Tetragonal Mg2AlTaO6 from first principles

Mg2AlTaO6 was derived from Sr2AlTaO6 (P4/mmm) by replacing Sr by Pb, then replacing Pb by Mg.

The geometry is from PBE (VASP, 520 eV cutoff) under symmetry constraints. Single-point runs followed with G0W0@PBE (VASP) and the hybrid PBE0 (VASP). Values from the machine-learned potential MACE-MPA-0+D3(BJ) follow a separate relaxation.

Computing times, on virtual CPUs of a shared server
Method | k-points | One run
PBE (VASP) | 7×7×4 | 57 s on 1 CPU
revTPSS (VASP) | 7×7×4 | 3.4 min on 1 CPU
PBE0 (VASP) | 4×4×2 | 2.8 min on 4 CPUs
G0W0@PBE (VASP) | 3×3×2 | 6.6 min on 16 CPUs
MACE-MPA-0+D3(BJ) | n/a | under 1 s on 1 CPU
One run is the wall time to compute the 10-atom cell from scratch, at fixed geometry with those k-points, plus any analysis of its bands, orbitals and charges, which differs between methods.

A machine-learned potential finds that this structure, once disturbed, distorts and gains at least 269 meV per atom. The G0W0@PBE k-mesh misses a band edge, which was reached by a step of 0.20 eV along the PBE bands.

Tetragonal, P4/mmm (No. 123), with a = 3.847 Å, c = 7.718 Å
O 2f (0, 1/2, 0), 2e (0, 1/2, 1/2), 2h (1/2, 1/2, 0.258)
Al 1d (1/2, 1/2, 1/2)
Mg 2g (0, 0, 0.320)
Ta 1c (1/2, 1/2, 0)

Ta has 6 O at 1.92 to 1.99 Å.

Property | Method and value
Band gap (eV) | PBE gives 1.70, G0W0@PBE gives 3.04, PBE0 gives 3.88
Formation energy (eV/atom) | PBE gives −2.501, MACE-MPA-0+D3(BJ) gives −2.700
Volume per atom (Å³) | PBE gives 11.42, MACE-MPA-0+D3(BJ) gives 11.34
Harmonic-mean electron mass (m_e) | PBE gives 0.332
Mean electronic permittivity | PBE gives 4.48
Highest TO phonon at Γ (cm⁻¹) | PBE gives 820, MACE-MPA-0+D3(BJ) gives 819

In PBE the gap is indirect; the valence edge is mainly O p; the conduction edge is mainly Mg s and O s.

At 0 K, PBE finds it unstable, with imaginary vibration at the zone centre (down to 191i cm⁻¹).